Relaxed structures: Sr2ZrPd3Sb4

In Sr2ZrPd3Sb4, every Pd atom was replaced by Ni, Pt or Au. Each began in the structure of Sr2ZrPd3Sb4, and the atoms and the lattice relaxed within its symmetry.

Sr2ZrPd3Sb4 (P-4m2), relaxed in AM05 (VASP):
{"group": "P-4m2", "cell": {"a": 4.547, "c": 11.556}, "sites": [["Pd", "1b", 0.5, 0.5, 0], ["Pd", "2g", 0, 0.5, 0.6269], ["Sb", "1c", 0.5, 0.5, 0.5], ["Sb", "1d", 0, 0, 0.5], ["Sb", "2g", 0, 0.5, 0.8572], ["Sr", "2g", 0, 0.5, 0.2637], ["Zr", "1a", 0, 0, 0]]}

Sr2ZrPd3Sb4 (P-4m2), relaxed in optPBE-vdW (VASP):
{"group": "P-4m2", "cell": {"a": 4.618, "c": 11.853}, "sites": [["Pd", "1b", 0.5, 0.5, 0], ["Pd", "2g", 0, 0.5, 0.6297], ["Sb", "1c", 0.5, 0.5, 0.5], ["Sb", "1d", 0, 0, 0.5], ["Sb", "2g", 0, 0.5, 0.858], ["Sr", "2g", 0, 0.5, 0.2644], ["Zr", "1a", 0, 0, 0]]}

Sr2ZrPd3Sb4 (P-4m2), relaxed in r2SCAN (our DFT code):
{"group": "P-4m2", "cell": {"a": 4.593, "c": 11.663}, "sites": [["Pd", "1b", 0.5, 0.5, 0], ["Pd", "2g", 0, 0.5, 0.6264], ["Sb", "1c", 0.5, 0.5, 0.5], ["Sb", "1d", 0, 0, 0.5], ["Sb", "2g", 0, 0.5, 0.8575], ["Sr", "2g", 0, 0.5, 0.266], ["Zr", "1a", 0, 0, 0]]}

Sr2ZrPd3Sb4 (P-4m2), relaxed in HSE06 (our DFT code):
{"group": "P-4m2", "cell": {"a": 4.565, "c": 11.735}, "sites": [["Pd", "1b", 0.5, 0.5, 0], ["Pd", "2g", 0, 0.5, 0.6287], ["Sb", "1c", 0.5, 0.5, 0.5], ["Sb", "1d", 0, 0, 0.5], ["Sb", "2g", 0, 0.5, 0.8583], ["Sr", "2g", 0, 0.5, 0.2662], ["Zr", "1a", 0, 0, 0]]}

Sr2ZrPd3Sb4 (P-4m2), relaxed in HISS (our DFT code):
{"group": "P-4m2", "cell": {"a": 4.548, "c": 11.774}, "sites": [["Pd", "1b", 0.5, 0.5, 0], ["Pd", "2g", 0, 0.5, 0.6295], ["Sb", "1c", 0.5, 0.5, 0.5], ["Sb", "1d", 0, 0, 0.5], ["Sb", "2g", 0, 0.5, 0.8583], ["Sr", "2g", 0, 0.5, 0.2674], ["Zr", "1a", 0, 0, 0]]}

Sr2ZrPd3Sb4 (P-4m2), relaxed in LDA (SIESTA):
{"group": "P-4m2", "cell": {"a": 4.511, "c": 11.571}, "sites": [["Pd", "1b", 0.5, 0.5, 0], ["Pd", "2g", 0, 0.5, 0.6293], ["Sb", "1c", 0.5, 0.5, 0.5], ["Sb", "1d", 0, 0, 0.5], ["Sb", "2g", 0, 0.5, 0.8571], ["Sr", "2g", 0, 0.5, 0.2639], ["Zr", "1a", 0, 0, 0]]}

Sr2ZrNi3Sb4 (P-4m2), relaxed in AM05 (VASP):
{"group": "P-4m2", "cell": {"a": 4.46, "c": 11.012}, "sites": [["Ni", "1b", 0.5, 0.5, 0], ["Ni", "2g", 0, 0.5, 0.6144], ["Sb", "1c", 0.5, 0.5, 0.5], ["Sb", "1d", 0, 0, 0.5], ["Sb", "2g", 0, 0.5, 0.8479], ["Sr", "2g", 0, 0.5, 0.267], ["Zr", "1a", 0, 0, 0]]}

Sr2ZrNi3Sb4 (P-4m2), relaxed in r2SCAN (our DFT code):
{"group": "P-4m2", "cell": {"a": 4.506, "c": 11.087}, "sites": [["Ni", "1b", 0.5, 0.5, 0], ["Ni", "2g", 0, 0.5, 0.6125], ["Sb", "1c", 0.5, 0.5, 0.5], ["Sb", "1d", 0, 0, 0.5], ["Sb", "2g", 0, 0.5, 0.8482], ["Sr", "2g", 0, 0.5, 0.2687], ["Zr", "1a", 0, 0, 0]]}

Sr2ZrNi3Sb4 (P-4m2), relaxed in HSE06 (our DFT code):
{"group": "P-4m2", "cell": {"a": 4.488, "c": 11.109}, "sites": [["Ni", "1b", 0.5, 0.5, 0], ["Ni", "2g", 0, 0.5, 0.6132], ["Sb", "1c", 0.5, 0.5, 0.5], ["Sb", "1d", 0, 0, 0.5], ["Sb", "2g", 0, 0.5, 0.8496], ["Sr", "2g", 0, 0.5, 0.2695], ["Zr", "1a", 0, 0, 0]]}

Sr2ZrNi3Sb4 (P-4m2), relaxed in HISS (our DFT code):
{"group": "P-4m2", "cell": {"a": 4.468, "c": 11.118}, "sites": [["Ni", "1b", 0.5, 0.5, 0], ["Ni", "2g", 0, 0.5, 0.613], ["Sb", "1c", 0.5, 0.5, 0.5], ["Sb", "1d", 0, 0, 0.5], ["Sb", "2g", 0, 0.5, 0.8499], ["Sr", "2g", 0, 0.5, 0.2704], ["Zr", "1a", 0, 0, 0]]}

Sr2ZrNi3Sb4 (P-4m2), relaxed in LDA (SIESTA):
{"group": "P-4m2", "cell": {"a": 4.43, "c": 10.871}, "sites": [["Ni", "1b", 0.5, 0.5, 0], ["Ni", "2g", 0, 0.5, 0.6138], ["Sb", "1c", 0.5, 0.5, 0.5], ["Sb", "1d", 0, 0, 0.5], ["Sb", "2g", 0, 0.5, 0.8467], ["Sr", "2g", 0, 0.5, 0.2675], ["Zr", "1a", 0, 0, 0]]}

Sr2ZrPt3Sb4 (P-4m2), relaxed in AM05 (VASP):
{"group": "P-4m2", "cell": {"a": 4.57, "c": 11.388}, "sites": [["Pt", "1b", 0.5, 0.5, 0], ["Pt", "2g", 0, 0.5, 0.6238], ["Sb", "1c", 0.5, 0.5, 0.5], ["Sb", "1d", 0, 0, 0.5], ["Sb", "2g", 0, 0.5, 0.8567], ["Sr", "2g", 0, 0.5, 0.2614], ["Zr", "1a", 0, 0, 0]]}

Sr2ZrPt3Sb4 (P-4m2), relaxed in HSE06 (our DFT code):
{"group": "P-4m2", "cell": {"a": 4.588, "c": 11.485}, "sites": [["Pt", "1b", 0.5, 0.5, 0], ["Pt", "2g", 0, 0.5, 0.6234], ["Sb", "1c", 0.5, 0.5, 0.5], ["Sb", "1d", 0, 0, 0.5], ["Sb", "2g", 0, 0.5, 0.8567], ["Sr", "2g", 0, 0.5, 0.2638], ["Zr", "1a", 0, 0, 0]]}

Sr2ZrPt3Sb4 (P-4m2), relaxed in HISS (our DFT code):
{"group": "P-4m2", "cell": {"a": 4.576, "c": 11.456}, "sites": [["Pt", "1b", 0.5, 0.5, 0], ["Pt", "2g", 0, 0.5, 0.6226], ["Sb", "1c", 0.5, 0.5, 0.5], ["Sb", "1d", 0, 0, 0.5], ["Sb", "2g", 0, 0.5, 0.8563], ["Sr", "2g", 0, 0.5, 0.2644], ["Zr", "1a", 0, 0, 0]]}

Sr2ZrPt3Sb4 (P-4m2), relaxed in LDA (SIESTA):
{"group": "P-4m2", "cell": {"a": 4.544, "c": 11.41}, "sites": [["Pt", "1b", 0.5, 0.5, 0], ["Pt", "2g", 0, 0.5, 0.6261], ["Sb", "1c", 0.5, 0.5, 0.5], ["Sb", "1d", 0, 0, 0.5], ["Sb", "2g", 0, 0.5, 0.8566], ["Sr", "2g", 0, 0.5, 0.2616], ["Zr", "1a", 0, 0, 0]]}

Sr2ZrAu3Sb4 (P-4m2), unstable to distortion according to a learned potential, relaxed in AM05 (VASP):
{"group": "P-4m2", "cell": {"a": 4.544, "c": 12.332}, "sites": [["Au", "1b", 0.5, 0.5, 0], ["Au", "2g", 0, 0.5, 0.6433], ["Sb", "1c", 0.5, 0.5, 0.5], ["Sb", "1d", 0, 0, 0.5], ["Sb", "2g", 0, 0.5, 0.8604], ["Sr", "2g", 0, 0.5, 0.2576], ["Zr", "1a", 0, 0, 0]]}

Sr2ZrAu3Sb4 (P-4m2), unstable to distortion according to a learned potential, relaxed in optPBE-vdW (VASP):
{"group": "P-4m2", "cell": {"a": 4.59, "c": 12.853}, "sites": [["Au", "1b", 0.5, 0.5, 0], ["Au", "2g", 0, 0.5, 0.6496], ["Sb", "1c", 0.5, 0.5, 0.5], ["Sb", "1d", 0, 0, 0.5], ["Sb", "2g", 0, 0.5, 0.8626], ["Sr", "2g", 0, 0.5, 0.2601], ["Zr", "1a", 0, 0, 0]]}

Sr2ZrAu3Sb4 (P-4m2), unstable to distortion according to a learned potential, relaxed in r2SCAN (our DFT code):
{"group": "P-4m2", "cell": {"a": 4.594, "c": 12.431}, "sites": [["Au", "1b", 0.5, 0.5, 0], ["Au", "2g", 0, 0.5, 0.6444], ["Sb", "1c", 0.5, 0.5, 0.5], ["Sb", "1d", 0, 0, 0.5], ["Sb", "2g", 0, 0.5, 0.8609], ["Sr", "2g", 0, 0.5, 0.2611], ["Zr", "1a", 0, 0, 0]]}

Sr2ZrAu3Sb4 (P-4m2), unstable to distortion according to a learned potential, relaxed in HSE06 (our DFT code):
{"group": "P-4m2", "cell": {"a": 4.588, "c": 12.395}, "sites": [["Au", "1b", 0.5, 0.5, 0], ["Au", "2g", 0, 0.5, 0.6434], ["Sb", "1c", 0.5, 0.5, 0.5], ["Sb", "1d", 0, 0, 0.5], ["Sb", "2g", 0, 0.5, 0.8605], ["Sr", "2g", 0, 0.5, 0.2588], ["Zr", "1a", 0, 0, 0]]}

Sr2ZrAu3Sb4 (P-4m2), unstable to distortion according to a learned potential, relaxed in HISS (our DFT code):
{"group": "P-4m2", "cell": {"a": 4.6, "c": 12.271}, "sites": [["Au", "1b", 0.5, 0.5, 0], ["Au", "2g", 0, 0.5, 0.6416], ["Sb", "1c", 0.5, 0.5, 0.5], ["Sb", "1d", 0, 0, 0.5], ["Sb", "2g", 0, 0.5, 0.86], ["Sr", "2g", 0, 0.5, 0.2598], ["Zr", "1a", 0, 0, 0]]}

Sr2ZrAu3Sb4 (P-4m2), unstable to distortion according to a learned potential, relaxed in LDA (SIESTA):
{"group": "P-4m2", "cell": {"a": 4.496, "c": 12.44}, "sites": [["Au", "1b", 0.5, 0.5, 0], ["Au", "2g", 0, 0.5, 0.6454], ["Sb", "1c", 0.5, 0.5, 0.5], ["Sb", "1d", 0, 0, 0.5], ["Sb", "2g", 0, 0.5, 0.8604], ["Sr", "2g", 0, 0.5, 0.2553], ["Zr", "1a", 0, 0, 0]]}

Sr2ZrAu3Sb4 (P-4m2), held on the lattice of Sr2ZrPd3Sb4, relaxed in PBEsol (our DFT code):
{"group": "P-4m2", "cell": {"a": 4.544, "c": 11.563}, "sites": [["Au", "1b", 0.5, 0.5, 0], ["Au", "2g", 0, 0.5, 0.6362], ["Sb", "1c", 0.5, 0.5, 0.5], ["Sb", "1d", 0, 0, 0.5], ["Sb", "2g", 0, 0.5, 0.8597], ["Sr", "2g", 0, 0.5, 0.2593], ["Zr", "1a", 0, 0, 0]]}

Sr2ZrAu3Sb4 (P-4m2), held on the lattice of Sr2ZrPd3Sb4, relaxed in AM05 (VASP):
{"group": "P-4m2", "cell": {"a": 4.548, "c": 11.553}, "sites": [["Au", "1b", 0.5, 0.5, 0], ["Au", "2g", 0, 0.5, 0.6359], ["Sb", "1c", 0.5, 0.5, 0.5], ["Sb", "1d", 0, 0, 0.5], ["Sb", "2g", 0, 0.5, 0.8597], ["Sr", "2g", 0, 0.5, 0.2593], ["Zr", "1a", 0, 0, 0]]}

Sr2ZrAu3Sb4 (P-4m2), held on the lattice of Sr2ZrPd3Sb4, relaxed in r2SCAN (our DFT code):
{"group": "P-4m2", "cell": {"a": 4.594, "c": 11.66}, "sites": [["Au", "1b", 0.5, 0.5, 0], ["Au", "2g", 0, 0.5, 0.6363], ["Sb", "1c", 0.5, 0.5, 0.5], ["Sb", "1d", 0, 0, 0.5], ["Sb", "2g", 0, 0.5, 0.8598], ["Sr", "2g", 0, 0.5, 0.2615], ["Zr", "1a", 0, 0, 0]]}

Sr2ZrAu3Sb4 (P-4m2), held on the lattice of Sr2ZrPd3Sb4, relaxed in HSE06 (our DFT code):
{"group": "P-4m2", "cell": {"a": 4.565, "c": 11.735}, "sites": [["Au", "1b", 0.5, 0.5, 0], ["Au", "2g", 0, 0.5, 0.6373], ["Sb", "1c", 0.5, 0.5, 0.5], ["Sb", "1d", 0, 0, 0.5], ["Sb", "2g", 0, 0.5, 0.8595], ["Sr", "2g", 0, 0.5, 0.2598], ["Zr", "1a", 0, 0, 0]]}

Sr2ZrAu3Sb4 (P-4m2), held on the lattice of Sr2ZrPd3Sb4, relaxed in HISS (our DFT code):
{"group": "P-4m2", "cell": {"a": 4.548, "c": 11.773}, "sites": [["Au", "1b", 0.5, 0.5, 0], ["Au", "2g", 0, 0.5, 0.6376], ["Sb", "1c", 0.5, 0.5, 0.5], ["Sb", "1d", 0, 0, 0.5], ["Sb", "2g", 0, 0.5, 0.8589], ["Sr", "2g", 0, 0.5, 0.2597], ["Zr", "1a", 0, 0, 0]]}

Sr2ZrAu3Sb4 (P-4m2), held on the lattice of Sr2ZrPd3Sb4, relaxed in LDA (SIESTA):
{"group": "P-4m2", "cell": {"a": 4.511, "c": 11.569}, "sites": [["Au", "1b", 0.5, 0.5, 0], ["Au", "2g", 0, 0.5, 0.6379], ["Sb", "1c", 0.5, 0.5, 0.5], ["Sb", "1d", 0, 0, 0.5], ["Sb", "2g", 0, 0.5, 0.8599], ["Sr", "2g", 0, 0.5, 0.2576], ["Zr", "1a", 0, 0, 0]]}
